Relaxed structures: Ge2MnTe4

In Ge2MnTe4, one Mn atom in 4 was replaced by Fe, Sn or Bi. All runs used one cell of 28 atoms, in which the atoms and the lattice relaxed.

Ge2MnTe4 (R-3m), spin-polarized, relaxed in rVV10:
{"group": "R-3m", "cell": {"a": 4.051, "c": 42.453}, "sites": [["Ge", "6c", 0, 0, 0.2412], ["Mn", "3a", 0, 0, 0], ["Te", "6c", 0, 0, 0.1283], ["Te", "6c", 0, 0, 0.3683]]}

Fe substituting for Mn in Ge2MnTe4 (R-3m), 1 in 4, spin-polarized, relaxed in r2SCAN+rVV10:
{"group": "R-3m", "cell": {"a": 7.958, "c": 41.358}, "sites": [["Fe", "3a", 0, 0, 0], ["Ge", "6c", 0, 0, 0.244], ["Ge", "18h", 0.0017, 0.5009, 0.7569], ["Mn", "9e", 0, 0.5, 0], ["Te", "6c", 0, 0, 0.127], ["Te", "6c", 0, 0, 0.3703], ["Te", "18h", 0.0008, 0.5004, 0.8737], ["Te", "18h", 0.0039, 0.502, 0.6297]]}

Fe substituting for Mn in Ge2MnTe4 (R-3m), 1 in 4, spin-polarized, relaxed in rVV10 (doubtful):
{"group": "R-3m", "cell": {"a": 8.065, "c": 42.419}, "sites": [["Fe", "3a", 0, 0, 0], ["Ge", "6c", 0, 0, 0.2424], ["Ge", "18h", 0.0012, 0.5006, 0.7584], ["Mn", "9e", 0, 0.5, 0], ["Te", "6c", 0, 0, 0.1283], ["Te", "6c", 0, 0, 0.3677], ["Te", "18h", 0.0014, 0.5007, 0.8723], ["Te", "18h", 0.0114, 0.5057, 0.6332]]}

Sn substituting for Mn in Ge2MnTe4 (R-3m), 1 in 4, spin-polarized, relaxed in r2SCAN+rVV10:
{"group": "R-3m", "cell": {"a": 8.057, "c": 41.443}, "sites": [["Ge", "6c", 0, 0, 0.2414], ["Ge", "18h", 0.0016, 0.5008, 0.2429], ["Mn", "9e", 0, 0.5, 0], ["Sn", "3a", 0, 0, 0], ["Te", "6c", 0, 0, 0.1262], ["Te", "6c", 0, 0, 0.3708], ["Te", "18h", 0.0024, 0.5012, 0.127], ["Te", "18h", 0.0181, 0.5091, 0.3721]]}

Sn substituting for Mn in Ge2MnTe4 (R-3m), 1 in 4, spin-polarized, relaxed in rVV10:
{"group": "R-3m", "cell": {"a": 8.192, "c": 42.509}, "sites": [["Ge", "6c", 0, 0, 0.24], ["Ge", "18h", 0.0024, 0.5012, 0.2409], ["Mn", "9e", 0, 0.5, 0], ["Sn", "3a", 0, 0, 0], ["Te", "6c", 0, 0, 0.1275], ["Te", "6c", 0, 0, 0.3681], ["Te", "18h", 0.0028, 0.5014, 0.1287], ["Te", "18h", 0.027, 0.5135, 0.3698]]}

Bi substituting for Mn in Ge2MnTe4 (R-3m), 1 in 4, spin-polarized, relaxed in r2SCAN+rVV10:
{"group": "R-3m", "cell": {"a": 8.086, "c": 41.503}, "sites": [["Bi", "3a", 0, 0, 0], ["Ge", "6c", 0, 0, 0.2405], ["Ge", "18h", 0.0026, 0.5013, 0.2428], ["Mn", "9e", 0, 0.5, 0], ["Te", "6c", 0, 0, 0.1259], ["Te", "6c", 0, 0, 0.3708], ["Te", "18h", 0.0038, 0.5019, 0.1274], ["Te", "18h", 0.0265, 0.5132, 0.3734]]}

Bi substituting for Mn in Ge2MnTe4 (R-3m), 1 in 4, spin-polarized, relaxed in rVV10:
{"group": "R-3m", "cell": {"a": 8.218, "c": 42.786}, "sites": [["Bi", "3a", 0, 0, 0], ["Ge", "6c", 0, 0, 0.2385], ["Ge", "18h", 0.0041, 0.502, 0.2406], ["Mn", "9e", 0, 0.5, 0], ["Te", "6c", 0, 0, 0.127], ["Te", "6c", 0, 0, 0.3678], ["Te", "18h", 0.0041, 0.502, 0.1293], ["Te", "18h", 0.0325, 0.5163, 0.3711]]}
